Relaxed structures: Ru2Co3Ni2

One point defect at a time was put into Ru2Co3Ni2: Ni vacancy (next to 6 Co, 2 Ni and 4 Ru); Co-on-Ni antisite (next to 6 Co, 2 Ni and 4 Ru). The perfect cell has 28 atoms. Its lattice was held, and the atoms relaxed.

A neutral Ni vacancy (next to 6 Co, 2 Ni and 4 Ru) in Ru2Co3Ni2 (Cm), 28-atom cell, spin-polarized, relaxed in PBEsol:
27
Lattice="0.795 3.5511 -5.5584 0.795 -3.5511 -5.5584 -7.9347 0 0.0022" pbc="T T T"
Co -0.794 0 -10.298
Ni -3.156 0 -9.563
Co -5.564 0 -8.76
Ru -3.964 -1.772 -7.98
Ru 0.005 0 -7.984
Ru -3.964 1.772 -7.98
Co -6.342 -1.767 -7.142
Co -2.332 0 -7.072
Co -6.342 1.767 -7.142
Ru -4.77 0 -6.377
Ru -0.778 -1.819 -6.344
Ru -0.778 1.819 -6.344
Ni -3.154 -1.774 -5.529
Ni -7.125 0 -5.537
Ni -3.154 1.774 -5.529
Co -5.589 -1.795 -4.759
Co -5.589 1.795 -4.759
Co -1.596 0 -4.698
Ni 0.026 -1.799 -4.017
Ni -3.968 0 -4.015
Ni 0.026 1.799 -4.017
Co -2.39 -1.771 -3.175
Co -6.358 0 -3.174
Co -2.39 1.771 -3.175
Ru -0.763 0 -2.368
Co -3.209 0 -1.546
Ru -5.628 0 -0.789

A neutral Ni vacancy (next to 6 Co, 2 Ni and 4 Ru) in Ru2Co3Ni2 (Cm), 28-atom cell, spin-polarized, relaxed in r2SCAN (doubtful):
27
Lattice="0.8025 3.6657 -5.6387 0.8025 -3.6657 -5.6387 -8.0222 0 0.0004" pbc="T T T"
Co -0.851 0 -10.439
Ni -3.135 0 -9.666
Co -5.606 0 -9.076
Ru -3.964 -1.821 -8.109
Ru 0.056 0 -8.11
Ru -3.964 1.821 -8.109
Co -6.426 -1.822 -7.228
Co -2.364 0 -7.196
Co -6.426 1.822 -7.228
Ru -0.823 -1.874 -6.361
Ru -4.854 0 -6.423
Ru -0.823 1.874 -6.361
Ni -3.256 -1.832 -5.58
Ni 0.752 0 -5.58
Ni -3.256 1.832 -5.58
Co -5.685 -1.82 -4.838
Co -1.644 0 -4.788
Co -5.685 1.82 -4.838
Ni 0.062 -1.833 -4.03
Ni -3.956 0 -4.041
Ni 0.062 1.833 -4.03
Co -2.375 -1.822 -3.313
Co -6.388 0 -3.314
Co -2.375 1.822 -3.313
Ru -0.742 0 -2.42
Co -3.246 0 -1.566
Ru -5.728 0 -0.73

A neutral Co-on-Ni antisite (next to 6 Co, 2 Ni and 4 Ru) in Ru2Co3Ni2 (Cm), 28-atom cell, spin-polarized, relaxed in PBEsol:
28
Lattice="0.795 3.5511 -5.5584 0.795 -3.5511 -5.5584 -7.9347 0 0.0022" pbc="T T T"
Co -6.32 0 -11.089
Co -0.791 0 -10.294
Ni -3.154 0 -9.561
Co -5.568 0 -8.759
Ru -3.963 -1.775 -7.974
Ru 0 0 -7.97
Ru -3.963 1.775 -7.974
Co -6.344 -1.775 -7.115
Co -2.381 0 -7.119
Co -6.344 1.775 -7.115
Ru -0.802 -1.781 -6.358
Ru -4.774 0 -6.361
Ru -0.802 1.781 -6.358
Ni -3.154 -1.78 -5.532
Ni -7.12 0 -5.527
Ni -3.154 1.78 -5.532
Co -5.574 -1.78 -4.733
Co -1.6 0 -4.74
Co -5.574 1.78 -4.733
Ni 0.017 -1.777 -4.002
Ni -3.949 0 -4.003
Ni 0.017 1.777 -4.002
Co -2.388 -1.776 -3.177
Co -6.357 0 -3.176
Co -2.388 1.776 -3.177
Ru -0.787 0 -2.407
Co -3.168 0 -1.569
Ru -5.583 0 -0.804

A neutral Co-on-Ni antisite (next to 6 Co, 2 Ni and 4 Ru) in Ru2Co3Ni2 (Cm), 28-atom cell, spin-polarized, relaxed in r2SCAN (doubtful):
28
Lattice="0.8025 3.6657 -5.6387 0.8025 -3.6657 -5.6387 -8.0222 0 0.0004" pbc="T T T"
Co 1.549 0 -11.186
Co -0.84 0 -10.464
Ni -3.144 0 -9.674
Co -5.583 0 -8.958
Ru -3.958 -1.835 -8.104
Ru 0.042 0 -8.111
Ru -3.958 1.835 -8.104
Co -6.414 -1.809 -7.246
Co -2.411 0 -7.222
Co -6.414 1.809 -7.246
Ru -0.844 -1.831 -6.383
Ru -4.853 0 -6.39
Ru -0.844 1.831 -6.383
Ni -3.256 -1.836 -5.584
Ni 0.763 0 -5.594
Ni -3.256 1.836 -5.584
Co -5.67 -1.831 -4.825
Co -1.646 0 -4.81
Co -5.67 1.831 -4.825
Ni 0.06 -1.811 -4.016
Ni -3.946 0 -4.036
Ni 0.06 1.811 -4.016
Co -2.376 -1.825 -3.326
Co -6.388 0 -3.33
Co -2.376 1.825 -3.326
Ru -0.744 0 -2.435
Co -3.216 0 -1.58
Ru -5.681 0 -0.76
